Relaxed structures: MgHgSi2As4

The Mg and Si atoms of MgHgSi2As4 were arranged in different patterns on the sites that they share. All patterns used one cell of 16 atoms with 6 of these sites, and the atoms and the lattice relaxed.

MgHgSi2As4 (C2), relaxed in PBEsol (VASP):
{"group": "C2", "cell": {"a": 8.333, "b": 10.871, "c": 5.893, "beta": 134.97}, "sites": [["As", "4c", 0.2132, 0.6229, 0.4668], ["As", "4c", 0.2468, 0.8771, 0.9604], ["Hg", "2b", 0, 0.2496, 0.5], ["Mg", "2a", 0, 0.0001, 0], ["Si", "2a", 0, 0.5, 0], ["Si", "2b", 0, 0.7503, 0.5]]}

MgHgSi2As4 (Fmm2), relaxed in PBEsol (VASP):
{"group": "Fmm2", "cell": {"a": 7.833, "b": 7.861, "c": 12.269}, "sites": [["As", "8c", 0, 0.2457, 0.1128], ["As", "8d", 0.2444, 0, 0.3875], ["Hg", "4a", 0, 0, 0.7504], ["Mg", "4a", 0, 0, 0.2491], ["Si", "8b", 0.25, 0.25, 0.5]]}
